Relaxed structures: B7P4AsSb2

One point defect at a time was put into B7P4AsSb2: B vacancy (site 3 of 7); B vacancy (site 7 of 7); Li interstitial. The perfect cell has 42 atoms. Its lattice was held, and the atoms relaxed.

B7P4AsSb2 (Cm), relaxed in r2SCAN:
{"group": "Cm", "cell": {"a": 14.773, "b": 3.369, "c": 8.272, "beta": 112.38}, "sites": [["As", "2a", 0.0684, 0.5, 0.4623], ["B", "2a", 0.0124, 0, 0.9871], ["B", "2a", 0.0751, 0.5, 0.7224], ["B", "2a", 0.1323, 0, 0.4027], ["B", "2a", 0.215, 0.5, 0.1501], ["B", "2a", 0.2721, 0, 0.8654], ["B", "2a", 0.3706, 0.5, 0.5714], ["B", "2a", 0.4229, 0, 0.2997], ["P", "2a", 0.0062, 0, 0.7465], ["P", "2a", 0.1436, 0, 0.1729], ["P", "2a", 0.2102, 0.5, 0.9027], ["P", "2a", 0.3563, 0.5, 0.326], ["Sb", "2a", 0.2842, 0, 0.6045], ["Sb", "2a", 0.4306, 0, 0.0361]]}

B7P4AsSb2 (Cm), relaxed in PBEsol:
{"group": "Cm", "cell": {"a": 14.707, "b": 3.355, "c": 8.236, "beta": 112.38}, "sites": [["As", "2a", 0.0684, 0.5, 0.4625], ["B", "2a", 0.0127, 0, 0.9867], ["B", "2a", 0.0753, 0.5, 0.7225], ["B", "2a", 0.132, 0, 0.4021], ["B", "2a", 0.2151, 0.5, 0.1505], ["B", "2a", 0.2719, 0, 0.8658], ["B", "2a", 0.3708, 0.5, 0.5714], ["B", "2a", 0.4225, 0, 0.2999], ["P", "2a", 0.0064, 0, 0.7461], ["P", "2a", 0.1439, 0, 0.1728], ["P", "2a", 0.2102, 0.5, 0.9033], ["P", "2a", 0.3561, 0.5, 0.3256], ["Sb", "2a", 0.284, 0, 0.6046], ["Sb", "2a", 0.4307, 0, 0.0363]]}

A neutral B vacancy (site 3 of 7) in B7P4AsSb2 (Cm), 42-atom cell, relaxed in r2SCAN:
41
Lattice="-3.1298 0 7.6567 -7.3865 -5.0535 0.0188 7.3865 -5.0535 -0.0188" pbc="T T T"
B -0.169 -6.686 0.06
B 7.147 -5.053 0.079
B -0.169 -3.421 0.06
P 3.989 -6.745 0.73
P 3.989 -3.362 0.73
P -3.416 -5.053 0.793
B 2.953 -5.053 0.911
B -4.446 -6.742 1.055
B -4.446 -3.365 1.055
P -0.869 -6.712 1.938
P 6.491 -5.053 1.919
P -0.869 -3.395 1.938
B -1.974 -8.411 2.124
B -1.974 -1.696 2.124
B -1.965 -5.053 2.181
Sb 1.912 -5.053 2.949
Sb -5.454 -6.752 3.05
Sb -5.454 -3.355 3.05
B 0.515 -6.718 3.335
B -6.831 -5.053 3.309
B 0.515 -3.389 3.335
As -2.688 -8.414 4.119
As -2.688 -1.693 4.119
As -2.774 -5.053 4.248
B 3.553 -5.053 4.508
B -3.868 -6.754 4.592
B -3.868 -3.353 4.592
P 0.025 -6.834 5.236
P -7.376 -5.053 5.188
P 0.025 -3.273 5.236
B -1.046 -8.462 5.373
B -1.046 -1.645 5.373
P 2.664 -5.053 6.293
P -4.703 -6.733 6.359
P -4.703 -3.374 6.359
B 1.565 -6.769 6.509
B -5.835 -5.053 6.541
B 1.565 -3.338 6.509
Sb -1.854 -5.053 7.007
Sb -1.992 -8.429 7.382
Sb -1.992 -1.678 7.382

A neutral B vacancy (site 3 of 7) in B7P4AsSb2 (Cm), 42-atom cell, relaxed in PBEsol:
41
Lattice="-3.1159 0 7.6239 -7.3536 -5.032 0.0188 7.3536 -5.032 -0.0188" pbc="T T T"
B -0.175 -6.654 0.071
B 7.11 -5.032 0.08
B -0.175 -3.41 0.071
P 3.972 -6.716 0.724
P 3.972 -3.348 0.724
P -3.399 -5.032 0.775
B 2.943 -5.032 0.916
B -4.421 -6.713 1.046
B -4.421 -3.351 1.046
P -0.872 -6.685 1.931
P 6.458 -5.032 1.912
P -0.872 -3.38 1.931
B -1.967 -8.376 2.116
B -1.967 -1.688 2.116
B -1.967 -5.032 2.163
Sb 1.907 -5.032 2.938
Sb -5.421 -6.722 3.04
Sb -5.421 -3.342 3.04
B 0.505 -6.686 3.325
B -6.803 -5.032 3.292
B 0.505 -3.378 3.325
As -2.677 -8.38 4.1
As -2.677 -1.684 4.1
As -2.736 -5.032 4.205
B 3.536 -5.032 4.495
B -3.838 -6.724 4.576
B -3.838 -3.34 4.576
P 0.02 -6.793 5.214
P -7.339 -5.032 5.166
P 0.02 -3.271 5.214
B -1.041 -8.423 5.348
B -1.041 -1.641 5.348
P -4.682 -6.7 6.331
P 2.649 -5.032 6.268
P -4.682 -3.364 6.331
B 1.558 -6.736 6.478
B -5.811 -5.032 6.504
B 1.558 -3.328 6.478
Sb -1.846 -5.032 6.995
Sb -1.986 -8.39 7.351
Sb -1.986 -1.674 7.351

A neutral B vacancy (site 7 of 7) in B7P4AsSb2 (Cm), 42-atom cell, relaxed in r2SCAN:
41
Lattice="-3.1298 0 7.6567 -7.3865 -5.0535 0.0188 7.3865 -5.0535 -0.0188" pbc="T T T"
B 7.127 -5.053 0.024
B -0.196 -6.721 0.13
B -0.196 -3.386 0.13
P 3.948 -6.816 0.688
P 3.948 -3.291 0.688
P -3.404 -5.053 0.775
B -4.429 -6.697 1.029
B -4.429 -3.41 1.029
P -0.9 -6.754 1.95
P 6.463 -5.053 1.88
P -0.9 -3.353 1.95
B -2.028 -8.425 2.093
B -2.028 -1.682 2.093
B -1.965 -5.053 2.163
Sb 1.843 -5.053 2.853
Sb -5.429 -6.73 3.033
Sb -5.429 -3.377 3.033
B 0.537 -6.754 3.29
B -6.839 -5.053 3.273
B 0.537 -3.353 3.29
As -2.703 -8.42 4.088
As -2.703 -1.687 4.088
As -2.657 -5.053 4.205
B 3.538 -5.053 4.451
B -3.81 -6.727 4.584
B -3.81 -3.38 4.584
P 0.029 -6.759 5.178
P -7.378 -5.053 5.166
P 0.029 -3.348 5.178
B -1.07 -8.432 5.354
B -1.07 -1.675 5.354
B -0.977 -5.053 5.484
P -4.667 -6.713 6.344
P 2.634 -5.053 6.259
P -4.667 -3.394 6.344
B 1.563 -6.779 6.5
B -5.819 -5.053 6.528
B 1.563 -3.328 6.5
Sb -1.99 -8.435 7.378
Sb -1.99 -1.672 7.378
Sb -1.831 -5.053 7.648

A neutral B vacancy (site 7 of 7) in B7P4AsSb2 (Cm), 42-atom cell, relaxed in PBEsol:
41
Lattice="-3.1159 0 7.6239 -7.3536 -5.032 0.0188 7.3536 -5.032 -0.0188" pbc="T T T"
B 7.087 -5.032 0.027
B -0.197 -6.687 0.131
B -0.197 -3.377 0.131
P 3.923 -6.771 0.68
P 3.923 -3.293 0.68
P -3.387 -5.032 0.767
B -4.409 -6.673 1.023
B -4.409 -3.391 1.023
P -0.899 -6.724 1.943
P 6.431 -5.032 1.876
P -0.899 -3.34 1.943
B -2.023 -8.392 2.083
B -2.023 -1.672 2.083
B -1.959 -5.032 2.155
Sb 1.849 -5.032 2.843
Sb -5.403 -6.703 3.02
Sb -5.403 -3.361 3.02
B 0.532 -6.724 3.277
B -6.812 -5.032 3.26
B 0.532 -3.34 3.277
As -2.69 -8.385 4.07
As -2.69 -1.679 4.07
As -2.643 -5.032 4.185
B 3.522 -5.032 4.441
B -3.79 -6.699 4.568
B -3.79 -3.365 4.568
P -7.342 -5.032 5.148
P 0.031 -6.729 5.159
P 0.031 -3.335 5.159
B -1.06 -8.396 5.331
B -1.06 -1.668 5.331
B -0.969 -5.032 5.458
P 2.619 -5.032 6.231
P -4.65 -6.684 6.319
P -4.65 -3.38 6.319
B 1.558 -6.749 6.468
B -5.796 -5.032 6.497
B 1.558 -3.315 6.468
Sb -1.984 -8.399 7.346
Sb -1.984 -1.665 7.346
Sb -1.805 -5.032 7.609

A neutral Li interstitial in B7P4AsSb2 (Cm), 42-atom cell, relaxed in r2SCAN:
43
Lattice="-3.1298 0 7.6567 -7.3865 -5.0535 0.0188 7.3865 -5.0535 -0.0188" pbc="T T T"
B -0.228 -6.681 0.142
B 7.158 -5.032 0.123
B -0.191 -3.33 0.151
P 3.992 -6.671 0.807
P -3.394 -5.042 0.826
P 3.987 -3.33 0.772
B -4.429 -6.709 1.082
B 2.958 -5.004 1.063
B -4.447 -3.33 1.122
P -0.883 -6.698 1.978
P 6.504 -5.016 1.959
P -0.873 -3.33 1.982
B -1.967 -8.383 2.161
B -1.956 -5.012 2.176
B -1.956 -1.648 2.176
Sb -5.429 -6.703 3.074
Sb 1.957 -5.01 3.055
Sb -5.441 -3.33 3.097
B 0.576 -6.693 3.3
B -6.811 -5.02 3.319
B 0.577 -3.33 3.319
As -2.706 -8.383 4.143
As -2.682 -5.016 4.155
As -2.682 -1.644 4.155
B -3.817 -6.694 4.614
B 3.57 -5.019 4.595
B -3.798 -3.33 4.603
P 0.008 -6.663 5.159
P -7.378 -5.05 5.178
P 0.023 -3.33 5.194
B -1.079 -8.383 5.368
B -1.045 -5 5.396
B -1.045 -1.659 5.396
P -4.697 -6.711 6.371
P 2.689 -5.002 6.352
P -4.634 -3.33 6.369
B 1.591 -6.655 6.532
B 1.556 -3.33 6.537
B -5.795 -5.058 6.551
Li -6.941 -3.33 6.799
Sb -2.042 -8.383 7.432
Sb -1.972 -5.018 7.415
Sb -1.972 -1.642 7.415

A neutral Li interstitial in B7P4AsSb2 (Cm), 42-atom cell, relaxed in PBEsol:
43
Lattice="-3.1159 0 7.6239 -7.3536 -5.032 0.0188 7.3536 -5.032 -0.0188" pbc="T T T"
B -0.233 -6.651 0.144
B 7.12 -5.012 0.125
B -0.196 -3.316 0.155
P 3.976 -6.643 0.799
P -3.378 -5.02 0.818
P 3.971 -3.316 0.763
B -4.405 -6.68 1.074
B 2.949 -4.983 1.056
B -4.423 -3.316 1.117
P -0.883 -6.669 1.973
P 6.47 -4.994 1.954
P -0.872 -3.316 1.977
B -1.96 -8.348 2.151
B -1.949 -4.99 2.166
B -1.949 -1.641 2.166
Sb 1.952 -4.989 3.041
Sb -5.402 -6.675 3.06
Sb -5.414 -3.316 3.085
B 0.57 -6.665 3.286
B -6.783 -4.998 3.305
B 0.571 -3.316 3.306
As -2.694 -8.348 4.122
As -2.669 -4.995 4.136
As -2.669 -1.636 4.136
B -3.797 -6.666 4.599
B 3.557 -4.997 4.58
B -3.778 -3.316 4.588
P 0.012 -6.635 5.14
P -7.342 -5.028 5.159
P 0.026 -3.316 5.175
B -1.068 -8.348 5.342
B -1.035 -4.979 5.372
B -1.035 -1.652 5.372
P -4.68 -6.683 6.345
P 2.674 -4.98 6.326
P -4.616 -3.316 6.343
B 1.583 -6.63 6.501
B -5.771 -5.034 6.52
B 1.549 -3.316 6.506
Li -6.912 -3.316 6.77
Sb -2.036 -8.348 7.398
Sb -1.965 -4.997 7.382
Sb -1.965 -1.635 7.382
